MgCd4Se5 (Cm)

The starting structure is that of CdSe (F-43m), with 1/5 of the Cd replaced by Mg in one ordered arrangement.

Our DFT code relaxed the cell in HSE06, with our DFT code's soft PAW datasets, plane waves to 420 eV, Gaussian smearing of 0.02 eV. A copy was also relaxed with r2SCAN (our DFT code) and the machine-learned potential PET-OMat-S+D3(BJ).

Computing times, on virtual CPUs of a shared AMD EPYC server
Method | k-points | One run
HSE06 (our DFT code) | 7×7×7 | 1.8 min on 16 CPUs
r2SCAN (our DFT code) | 7×7×7 | 3.6 min on 2 CPUs
r2SCAN+D4 (our DFT code) | 7×7×7 | 97 s on 2 CPUs
HSE12s (our DFT code) | 4×4×4 | 83 s on 4 CPUs
PET-OMat-S+D3(BJ) | n/a | under 1 s on 1 CPU
One run is the wall time to compute the 10-atom cell from scratch, at fixed geometry with those k-points, plus any analysis of its bands, orbitals and charges, which differs between methods. Semilocal runs correct the energies, forces and stresses of HSE12s (our DFT code) for a coarse k-mesh, and a single run's time leaves them out.

The crystal is monoclinic (Cm). Its primitive cell in extended XYZ format, in Å:
10
Lattice="0 -4.3214 0 -7.1574 2.1607 0.0031 -1.9481 2.1607 -9.1941" pbc="T T T"
Mg -3.259 -2.161 -1.847
Se -0.718 -2.161 -1.395
Se -7.132 2.161 -5.061
Se -6.492 0 -8.803
Se -3.871 0 -3.136
Se -3.246 -2.161 -6.879
Cd -0.015 0 -0.013
Cd -6.481 0 -3.659
Cd -5.855 2.161 -7.39
Cd -2.602 0 -5.476

At 0 K, PBEsol in our DFT code finds no imaginary vibration at the zone centre.

Property | Method and value
Band gap (eV) | HSE06 gives 1.83, r2SCAN gives 1.41
Formation energy (eV/atom) | HSE06 gives −0.895, r2SCAN gives −0.903, PET-OMat-S+D3(BJ) gives −0.685
Volume per atom (Å³) | HSE06 gives 28.44, r2SCAN gives 28.30, PET-OMat-S+D3(BJ) gives 28.08
Bulk modulus (GPa) | PET-OMat-S+D3(BJ) gives 50

In HSE06 the gap is direct. vdW-DF3-opt2 typically makes a semiconductor's gap 1.2 eV too narrow. VdW-DF3-opt2 in the program Quantum ESPRESSO disagrees on the band gap, giving 0.71 eV. PBEsol in our DFT code disagrees on the band gap, giving 0.84 eV.